Y2Ag5Al (R-3m)

This crystal was derived from La2Ag5Al (R-3m; itself made from LaAu2Cd by substitution) by replacing La by Y.

How was it computed?
VASP relaxed the cell in PBE, with PBE PAW potentials (Al, Y_sv, Ag), a 450 eV cutoff, Gaussian smearing of 0.1 eV. A copy was also relaxed with the machine-learned potential PET-OMat-S.

Computing times, on virtual CPUs of a shared server
Method | k-points | One run
PBE (VASP) | 8×8×8 | 2.5 min on 2 CPUs
r2SCAN (VASP) | 8×8×8 | 7.9 min on 4 CPUs
PET-OMat-S | n/a | under 1 s on 1 CPU
One run is the wall time to compute the 8-atom cell from scratch, at fixed geometry with those k-points, plus any analysis of its bands, orbitals and charges, which differs between methods.

A machine-learned potential finds that this structure, once disturbed, distorts and gains at least 25 meV per atom. The density of states is a broadened average over interpolated bands, and can be 20% or more from the value at the Fermi level itself.

Where are the atoms?
data_Y2Ag5Al
_symmetry_space_group_name_H-M 'R-3m'
_symmetry_Int_Tables_number 166
_cell_length_a 4.88
_cell_length_b 4.88
_cell_length_c 23.728
_cell_angle_alpha 90
_cell_angle_beta 90
_cell_angle_gamma 120
loop_
_atom_site_label
_atom_site_fract_x
_atom_site_fract_y
_atom_site_fract_z
Al1 0 0 0.5
Ag1 0 0 0
Ag2 0 0 0.3791
Ag3 0 0 0.127
Y1 0 0 0.2513

What does the calculation predict?
Property | PBE | PET-OMat-S
Formation energy (eV/atom) | −0.286 | −0.282
Volume per atom (Å³) | 20.39 | 20.41
Bulk modulus (GPa) | n/a | 76
Density of states at E_F (states/eV per atom) | 0.58 | n/a

It has no band gap in PBE, and the states at the Fermi level are mainly Y d and Ag p.

What is known of its stability?
At 0 K, PET-OMat-S finds it unstable, with imaginary vibration in a supercell of 64 atoms (down to 35i cm⁻¹).